Crystal record: HfMo2N3 (Cm)

HfMo2N3 was built from HfMo2N3 (C2/m; itself made from MoN by substitution) by rearranging the Mo and Hf atoms into a pattern of space group Cm.

Method
The geometry is from PBEsol (420 eV cutoff) under symmetry constraints. Values from the machine-learned potential PET-MAD-S 1.6 and r2SCAN follow a separate relaxation.

Computing times, on virtual CPUs of a shared Intel Xeon (Granite Rapids) server
Method | k-points | One run
PBEsol | 10×10×4 | 5.6 min on 1 CPU
r2SCAN | 10×10×4 | 3.1 min on 2 CPUs
PET-MAD-S 1.6 | n/a | under 1 s on 1 CPU
One run is the wall time to compute the 12-atom cell from scratch, at fixed geometry with those k-points, plus any analysis of its bands, orbitals and charges, which differs between methods.

The density of states is a broadened average over interpolated bands, and can be 20% or more from the value at the Fermi level itself.

Structure
The crystal is monoclinic (Cm). Its primitive cell in extended XYZ format, in Å:
12
Lattice="0.0171 -0.0098 -2.931 4.9747 3.7249 1.4821 1.4871 -7.4434 0.0335" pbc="T T T"
N 4.31 -0.83 0.028
N 2.133 -2.846 -1.444
N 1.51 -5.81 0.028
N 4.38 -4.154 0.039
N 2.22 0.414 -1.454
N 4.998 2.084 -1.443
Mo 3.644 1.215 0.017
Mo 5.649 0.055 -1.433
Mo 0.087 -0.048 -1.465
Mo 2.088 -1.173 0.016
Hf 2.879 -4.953 -1.432
Hf 4.323 -2.465 -1.432

Properties
Formation energy (eV/atom): PBEsol gives −0.921, PET-MAD-S 1.6 gives −0.898, r2SCAN gives −0.867
Volume per atom (Å³): PBEsol gives 10.41, PET-MAD-S 1.6 gives 10.72, r2SCAN gives 10.63
Bulk modulus (GPa): PET-MAD-S 1.6 gives 268
Density of states within 0.4 eV of E_F (states/eV per atom): PBEsol gives 0.29, r2SCAN gives 0.27

It has no band gap in PBEsol, and the states at the Fermi level are mainly Mo d.

Stability
At 0 K, PET-MAD-S 1.6 finds it unstable, with imaginary vibration in a supercell of 24 atoms (down to 119i cm⁻¹).